Sn3C2Ge (Cm)

Sn3C2Ge was derived from Si3C2Ge (Cm; itself made from SiC by substitution) by replacing Si by Sn.

Method
PBEsol: plane-wave DFT (VASP), gave the structure
PET-OMat-S: machine-learned potential, relaxed for itself

Computing times, on virtual CPUs of a shared server
Method | k-points | One run
PBEsol (VASP) | 8×4×8 | 4.1 min on 8 CPUs
rSCAN (VASP) | 8×4×8 | 4.3 min on 16 CPUs
PET-OMat-S | n/a | under 1 s on 1 CPU
One run is the wall time to compute the 12-atom cell from scratch, at fixed geometry with those k-points, plus any analysis of its bands, orbitals and charges, which differs between methods.

The density of states is a broadened average over interpolated bands, and can be 20% or more from the value at the Fermi level itself. The formation energy's elemental references include diamond-cubic C.

Structure
Monoclinic, Cm (No. 8), with a = 16.508 Å, b = 3.727 Å, c = 7.760 Å, β = 102.8°
C 2a (0.3288, 0, 0.646), 2a (0.6717, 0, 0.813), 2a (0.6591, 0, 0.355), 2a (0.0016, 0, 0.519)
Sn 2a (0.2477, 0, 0.836), 2a (0.5792, 0, 0.554), 2a (0.9054, 0, 0.677), 2a (0.9316, 0, 0.246), 2a (0.2347, 0, 0.397), 2a (0.6125, 0, 0.052)
Ge 2a (0.0037, 0, 0.990), 2a (0.3241, 0, 0.165)

Properties
Formation energy (eV/atom): PBEsol gives 0.683, PET-OMat-S gives 0.675
Volume per atom (Å³): PBEsol gives 19.40, PET-OMat-S gives 20.16
Bulk modulus (GPa): PET-OMat-S gives 79
Density of states within 0.4 eV of E_F (states/eV per atom): PBEsol gives 0.12

It has no band gap in PBEsol.

Stability
At 0 K, PET-OMat-S finds no imaginary vibration in a supercell of 24 atoms. In PBEsol it is unstable against its elements.